Relaxed structures: K2LiAlH6

In K2LiAlH6, one Li atom in 4 was replaced by Na, Co or Zn. All runs used one cell of 40 atoms, in which the atoms and the lattice relaxed.

K2LiAlH6 (Fm-3m), relaxed in r2SCAN (VASP):
{"group": "Fm-3m", "cell": {"a": 7.763}, "sites": [["Al", "4b", 0, 0, 0.5], ["H", "24e", 0, 0, 0.2717], ["K", "8c", 0.25, 0.25, 0.25], ["Li", "4a", 0, 0, 0]]}

K2LiAlH6 (Fm-3m), relaxed in vdW-DF3-opt2 (Quantum ESPRESSO):
{"group": "Fm-3m", "cell": {"a": 7.716}, "sites": [["Al", "4b", 0, 0, 0.5], ["H", "24e", 0, 0, 0.269], ["K", "8c", 0.25, 0.25, 0.25], ["Li", "4a", 0, 0, 0]]}

Na substituting for Li in K2LiAlH6 (Fm-3m), 1 in 4, relaxed in r2SCAN (VASP):
{"group": "Pm-3m", "cell": {"a": 7.833}, "sites": [["Al", "1b", 0.5, 0.5, 0.5], ["Al", "3d", 0, 0, 0.5], ["H", "6e", 0, 0, 0.2796], ["H", "6f", 0.2733, 0.5, 0.5], ["H", "12h", 0, 0.2283, 0.5], ["K", "8g", 0.2515, 0.2515, 0.2515], ["Li", "3c", 0, 0.5, 0.5], ["Na", "1a", 0, 0, 0]]}

Na substituting for Li in K2LiAlH6 (Fm-3m), 1 in 4, relaxed in PBEsol (VASP):
{"group": "Pm-3m", "cell": {"a": 7.792}, "sites": [["Al", "1b", 0.5, 0.5, 0.5], ["Al", "3d", 0, 0, 0.5], ["H", "6e", 0, 0, 0.2777], ["H", "6f", 0.2707, 0.5, 0.5], ["H", "12h", 0, 0.231, 0.5], ["K", "8g", 0.2517, 0.2517, 0.2517], ["Li", "3c", 0, 0.5, 0.5], ["Na", "1a", 0, 0, 0]]}

Co substituting for Li in K2LiAlH6 (Fm-3m), 1 in 4, spin-polarized, relaxed in r2SCAN (VASP):
{"group": "Pm-3m", "cell": {"a": 7.693}, "sites": [["Al", "1b", 0.5, 0.5, 0.5], ["Al", "3d", 0, 0, 0.5], ["Co", "1a", 0, 0, 0], ["H", "6e", 0, 0, 0.2565], ["H", "6f", 0.2701, 0.5, 0.5], ["H", "12h", 0, 0.2276, 0.5], ["K", "8g", 0.249, 0.249, 0.249], ["Li", "3c", 0, 0.5, 0.5]]}

Co substituting for Li in K2LiAlH6 (Fm-3m), 1 in 4, spin-polarized, relaxed in PBEsol (VASP):
{"group": "Pm-3m", "cell": {"a": 7.627}, "sites": [["Al", "1b", 0.5, 0.5, 0.5], ["Al", "3d", 0, 0, 0.5], ["Co", "1a", 0, 0, 0], ["H", "6e", 0, 0, 0.2471], ["H", "6f", 0.2669, 0.5, 0.5], ["H", "12h", 0, 0.2305, 0.5], ["K", "8g", 0.2488, 0.2488, 0.2488], ["Li", "3c", 0, 0.5, 0.5]]}

Zn substituting for Li in K2LiAlH6 (Fm-3m), 1 in 4, relaxed in r2SCAN (VASP):
{"group": "Pm-3m", "cell": {"a": 7.787}, "sites": [["Al", "1b", 0.5, 0.5, 0.5], ["Al", "3d", 0, 0, 0.5], ["H", "6e", 0, 0, 0.267], ["H", "6f", 0.2718, 0.5, 0.5], ["H", "12h", 0, 0.2279, 0.5], ["K", "8g", 0.2498, 0.2498, 0.2498], ["Li", "3c", 0, 0.5, 0.5], ["Zn", "1a", 0, 0, 0]]}

Zn substituting for Li in K2LiAlH6 (Fm-3m), 1 in 4, relaxed in PBEsol (VASP):
{"group": "Pm-3m", "cell": {"a": 7.734}, "sites": [["Al", "1b", 0.5, 0.5, 0.5], ["Al", "3d", 0, 0, 0.5], ["H", "6e", 0, 0, 0.2623], ["H", "6f", 0.2689, 0.5, 0.5], ["H", "12h", 0, 0.2305, 0.5], ["K", "8g", 0.25, 0.25, 0.25], ["Li", "3c", 0, 0.5, 0.5], ["Zn", "1a", 0, 0, 0]]}

Zn substituting for Li in K2LiAlH6 (Fm-3m), 1 in 4, relaxed in vdW-DF3-opt2 (Quantum ESPRESSO):
{"group": "Pm-3m", "cell": {"a": 7.746}, "sites": [["Al", "1b", 0.5, 0.5, 0.5], ["Al", "3d", 0, 0, 0.5], ["H", "6e", 0, 0, 0.266], ["H", "6f", 0.2693, 0.5, 0.5], ["H", "12h", 0, 0.2306, 0.5], ["K", "8g", 0.2501, 0.2501, 0.2501], ["Li", "3c", 0, 0.5, 0.5], ["Zn", "1a", 0, 0, 0]]}
